Orthorhombic Au3Sb2Sn from first principles

Au3Sb2Sn was built from Au3In2Sn (C2; itself made from Au5Sn by substitution) by replacing In by Sb.

We optimised the atoms and lattice with plane-wave PBEsol in our DFT code, keeping the symmetry. For comparison we relaxed it with the machine-learned potential PET-OMat-S.

Computing times, on virtual CPUs of a shared Intel Xeon (Granite Rapids) server
Method | k-points | One run
PBEsol (our DFT code) | 9×9×7 | 4.8 min on 1 CPU
r2SCAN (VASP) | 9×9×7 | not given
PET-OMat-S | n/a | under 1 s on 1 CPU
One run is the wall time to compute the 6-atom cell from scratch, at fixed geometry with those k-points, plus any analysis of its bands, orbitals and charges, which differs between methods.

The cell's proportions changed by 52% as it relaxed. A machine-learned potential finds that this structure, once disturbed, distorts and gains at least 57 meV per atom. The density of states is a broadened average over interpolated bands, and can be 20% or more from the value at the Fermi level itself.

The crystal is orthorhombic (Cmmm). Its primitive cell in JSON:
{"lattice_angstrom": [[4.2775, -2.6893, 1.1014], [4.2775, 2.6893, 1.1014], [-1.3892, 0.0, 5.3953]], "species": ["Sb", "Sb", "Sn", "Au", "Au", "Au"], "fractional": [[0.41, 0.2434, 0.5], [0.7566, 0.59, 0.5], [0.0833, 0.9167, 0.0], [0.7489, 0.5822, 0.0], [0.0833, 0.9167, 0.5], [0.4178, 0.2511, 0.0]]}

Formation energy (eV/atom): PBEsol gives −0.001, PET-OMat-S gives −0.021
Volume per atom (Å³): PBEsol gives 22.06, PET-OMat-S gives 23.51
Density of states at E_F (states/eV per atom): PBEsol gives 0.46

It has no band gap in PBEsol.

At 0 K, PET-OMat-S finds almost no stiffness against one strain.